Relaxed structures: LaRh2Zn3

A uniaxial stress strained LaRh2Zn3 along [1-100]. Positive strain is tensile. Indices refer to the conventional cell of the ordered crystal (P6/mmm). The atoms and the rest of the lattice relaxed, so that the only stress is the imposed one.

LaRh2Zn3 (P6/mmm), relaxed in HISS:
{"group": "P6/mmm", "cell": {"a": 5.484, "c": 4.061}, "sites": [["La", "1a", 0, 0, 0], ["Rh", "2c", "1/3", "2/3", 0], ["Zn", "3g", 0, 0.5, 0.5]]}

LaRh2Zn3 (P6/mmm), relaxed in HSE06:
{"group": "P6/mmm", "cell": {"a": 5.486, "c": 4.08}, "sites": [["La", "1a", 0, 0, 0], ["Rh", "2c", "1/3", "2/3", 0], ["Zn", "3g", 0, 0.5, 0.5]]}

LaRh2Zn3 (P6/mmm), -1% uniaxial strain along [1-100], relaxed in r2SCAN:
{"group": "Cmmm", "cell": {"a": 5.452, "b": 9.314, "c": 4.112}, "sites": [["La", "2a", 0, 0, 0], ["Rh", "4i", 0, 0.3322, 0], ["Zn", "2c", 0, 0.5, 0.5], ["Zn", "4f", 0.25, 0.25, 0.5]]}

LaRh2Zn3 (P6/mmm), -1% uniaxial strain along [1-100], relaxed in PBEsol:
{"group": "Cmmm", "cell": {"a": 5.371, "b": 9.179, "c": 4.128}, "sites": [["La", "2a", 0, 0, 0], ["Rh", "4i", 0, 0.3323, 0], ["Zn", "2c", 0, 0.5, 0.5], ["Zn", "4f", 0.25, 0.25, 0.5]]}

LaRh2Zn3 (P6/mmm), -1% uniaxial strain along [1-100], relaxed in HISS:
{"group": "Cmmm", "cell": {"a": 5.513, "b": 9.403, "c": 4.07}, "sites": [["La", "2a", 0, 0, 0], ["Rh", "4i", 0, 0.3317, 0], ["Zn", "2c", 0, 0.5, 0.5], ["Zn", "4f", 0.25, 0.25, 0.5]]}

LaRh2Zn3 (P6/mmm), -1% uniaxial strain along [1-100], relaxed in HSE06:
{"group": "Cmmm", "cell": {"a": 5.517, "b": 9.408, "c": 4.089}, "sites": [["La", "2a", 0, 0, 0], ["Rh", "4i", 0, 0.3316, 0], ["Zn", "2c", 0, 0.5, 0.5], ["Zn", "4f", 0.25, 0.25, 0.5]]}

LaRh2Zn3 (P6/mmm), +1% uniaxial strain along [1-100], relaxed in r2SCAN:
{"group": "Cmmm", "cell": {"a": 5.411, "b": 9.503, "c": 4.086}, "sites": [["La", "2a", 0, 0, 0], ["Rh", "4i", 0, 0.3345, 0], ["Zn", "2c", 0, 0.5, 0.5], ["Zn", "4f", 0.25, 0.25, 0.5]]}

LaRh2Zn3 (P6/mmm), +1% uniaxial strain along [1-100], relaxed in PBEsol:
{"group": "Cmmm", "cell": {"a": 5.335, "b": 9.365, "c": 4.098}, "sites": [["La", "2a", 0, 0, 0], ["Rh", "4i", 0, 0.3344, 0], ["Zn", "2c", 0, 0.5, 0.5], ["Zn", "4f", 0.25, 0.25, 0.5]]}

LaRh2Zn3 (P6/mmm), +1% uniaxial strain along [1-100], relaxed in HISS:
{"group": "Cmmm", "cell": {"a": 5.455, "b": 9.593, "c": 4.053}, "sites": [["La", "2a", 0, 0, 0], ["Rh", "4i", 0, 0.3349, 0], ["Zn", "2c", 0, 0.5, 0.5], ["Zn", "4f", 0.25, 0.25, 0.5]]}

LaRh2Zn3 (P6/mmm), +1% uniaxial strain along [1-100], relaxed in HSE06:
{"group": "Cmmm", "cell": {"a": 5.459, "b": 9.598, "c": 4.071}, "sites": [["La", "2a", 0, 0, 0], ["Rh", "4i", 0, 0.3349, 0], ["Zn", "2c", 0, 0.5, 0.5], ["Zn", "4f", 0.25, 0.25, 0.5]]}

LaRh2Zn3 (P6/mmm), +2% uniaxial strain along [1-100], relaxed in r2SCAN:
{"group": "Cmmm", "cell": {"a": 5.388, "b": 9.597, "c": 4.075}, "sites": [["La", "2a", 0, 0, 0], ["Rh", "4i", 0, 0.3357, 0], ["Zn", "2c", 0, 0.5, 0.5], ["Zn", "4f", 0.25, 0.25, 0.5]]}

LaRh2Zn3 (P6/mmm), +2% uniaxial strain along [1-100], relaxed in PBEsol:
{"group": "Cmmm", "cell": {"a": 5.316, "b": 9.457, "c": 4.085}, "sites": [["La", "2a", 0, 0, 0], ["Rh", "4i", 0, 0.3356, 0], ["Zn", "2c", 0, 0.5, 0.5], ["Zn", "4f", 0.25, 0.25, 0.5]]}

LaRh2Zn3 (P6/mmm), +2% uniaxial strain along [1-100], relaxed in HISS:
{"group": "Cmmm", "cell": {"a": 5.431, "b": 9.688, "c": 4.044}, "sites": [["La", "2a", 0, 0, 0], ["Rh", "4i", 0, 0.3364, 0], ["Zn", "2c", 0, 0.5, 0.5], ["Zn", "4f", 0.25, 0.25, 0.5]]}

LaRh2Zn3 (P6/mmm), +2% uniaxial strain along [1-100], relaxed in HSE06:
{"group": "Cmmm", "cell": {"a": 5.435, "b": 9.693, "c": 4.061}, "sites": [["La", "2a", 0, 0, 0], ["Rh", "4i", 0, 0.3364, 0], ["Zn", "2c", 0, 0.5, 0.5], ["Zn", "4f", 0.25, 0.25, 0.5]]}

LaRh2Zn3 (P6/mmm), +2% uniaxial strain along [1-100], other dimensions held, relaxed in r2SCAN:
{"group": "Cmmm", "cell": {"a": 5.432, "b": 9.597, "c": 4.098}, "sites": [["La", "2a", 0, 0, 0], ["Rh", "4i", 0, 0.3351, 0], ["Zn", "2c", 0, 0.5, 0.5], ["Zn", "4f", 0.25, 0.25, 0.5]]}

LaRh2Zn3 (P6/mmm), +2% uniaxial strain along [1-100], other dimensions held, relaxed in PBEsol:
{"group": "Cmmm", "cell": {"a": 5.353, "b": 9.457, "c": 4.113}, "sites": [["La", "2a", 0, 0, 0], ["Rh", "4i", 0, 0.335, 0], ["Zn", "2c", 0, 0.5, 0.5], ["Zn", "4f", 0.25, 0.25, 0.5]]}

LaRh2Zn3 (P6/mmm), +2% uniaxial strain along [1-100], other dimensions held, relaxed in HISS:
{"group": "Cmmm", "cell": {"a": 5.484, "b": 9.688, "c": 4.061}, "sites": [["La", "2a", 0, 0, 0], ["Rh", "4i", 0, 0.3355, 0], ["Zn", "2c", 0, 0.5, 0.5], ["Zn", "4f", 0.25, 0.25, 0.5]]}

LaRh2Zn3 (P6/mmm), +2% uniaxial strain along [1-100], other dimensions held, relaxed in HSE06:
{"group": "Cmmm", "cell": {"a": 5.486, "b": 9.693, "c": 4.08}, "sites": [["La", "2a", 0, 0, 0], ["Rh", "4i", 0, 0.3355, 0], ["Zn", "2c", 0, 0.5, 0.5], ["Zn", "4f", 0.25, 0.25, 0.5]]}
